Relaxed structures: Ti2InN

Biaxial strain was applied to Ti2InN in the (11-20) plane. Positive strain is tensile. Indices refer to the conventional cell of the ordered crystal (R3m). The atoms and the rest of the lattice relaxed, so that the only stress is the imposed one.

Ti2InN (R3m), -1.5% biaxial strain in the (11-20) plane, relaxed in r2SCAN (VASP):
{"group": "Cm", "cell": {"a": 5.227, "b": 3.094, "c": 7.176, "beta": 104.05}, "sites": [["In", "2a", 0.4495, 0, 0.3406], ["N", "2a", 0.1139, 0.5, 0.8445], ["Ti", "2a", 0.0004, 0, 0.0027], ["Ti", "2a", 0.2259, 0, 0.6812]]}

Ti2InN (R3m), -1.5% biaxial strain in the (11-20) plane, relaxed in PBEsol (VASP):
{"group": "Cm", "cell": {"a": 5.193, "b": 3.077, "c": 7.104, "beta": 104.1}, "sites": [["In", "2a", 0.4498, 0, 0.3408], ["N", "2a", 0.1136, 0.5, 0.8439], ["Ti", "2a", 0.0006, 0, 0.0018], ["Ti", "2a", 0.2257, 0, 0.6825]]}

Ti2InN (R3m), -3% biaxial strain in the (11-20) plane, relaxed in r2SCAN (VASP):
{"group": "Cm", "cell": {"a": 5.147, "b": 3.13, "c": 7.066, "beta": 104.05}, "sites": [["In", "2a", 0.4532, 0, 0.3407], ["N", "2a", 0.1126, 0.5, 0.8445], ["Ti", "2a", 0.0002, 0, 0.0032], ["Ti", "2a", 0.2238, 0, 0.6807]]}

Ti2InN (R3m), -3% biaxial strain in the (11-20) plane, relaxed in PBEsol (VASP):
{"group": "Cm", "cell": {"a": 5.114, "b": 3.116, "c": 6.995, "beta": 104.1}, "sites": [["In", "2a", 0.4537, 0, 0.3409], ["N", "2a", 0.1122, 0.5, 0.844], ["Ti", "2a", 0.0006, 0, 0.0022], ["Ti", "2a", 0.2232, 0, 0.682]]}

Ti2InN (R3m), -4.5% biaxial strain in the (11-20) plane, relaxed in r2SCAN (VASP):
{"group": "Cm", "cell": {"a": 5.068, "b": 3.172, "c": 6.957, "beta": 104.05}, "sites": [["In", "2a", 0.458, 0, 0.3408], ["N", "2a", 0.1109, 0.5, 0.8445], ["Ti", "2a", 0.221, 0, 0.6803], ["Ti", "2a", 0.4998, 0.5, 0.0035]]}

Ti2InN (R3m), -4.5% biaxial strain in the (11-20) plane, relaxed in PBEsol (VASP):
{"group": "Cm", "cell": {"a": 5.035, "b": 3.155, "c": 6.887, "beta": 104.1}, "sites": [["In", "2a", 0.4586, 0, 0.3409], ["N", "2a", 0.1106, 0.5, 0.844], ["Ti", "2a", 0.0004, 0, 0.0028], ["Ti", "2a", 0.2201, 0, 0.6814]]}

Ti2InN (R3m), -4.5% biaxial strain in the (11-20) plane, other dimensions held, relaxed in r2SCAN (VASP):
{"group": "Cm", "cell": {"a": 5.068, "b": 3.064, "c": 6.957, "beta": 104.05}, "sites": [["In", "2a", 0.4533, 0, 0.3409], ["N", "2a", 0.1125, 0.5, 0.8443], ["Ti", "2a", 0.0015, 0, 0.0061], ["Ti", "2a", 0.2223, 0, 0.6778]]}

Ti2InN (R3m), -4.5% biaxial strain in the (11-20) plane, other dimensions held, relaxed in PBEsol (VASP):
{"group": "Cm", "cell": {"a": 5.035, "b": 3.044, "c": 6.887, "beta": 104.1}, "sites": [["In", "2a", 0.4536, 0, 0.3411], ["N", "2a", 0.1123, 0.5, 0.8438], ["Ti", "2a", 0.002, 0, 0.0056], ["Ti", "2a", 0.2218, 0, 0.6787]]}
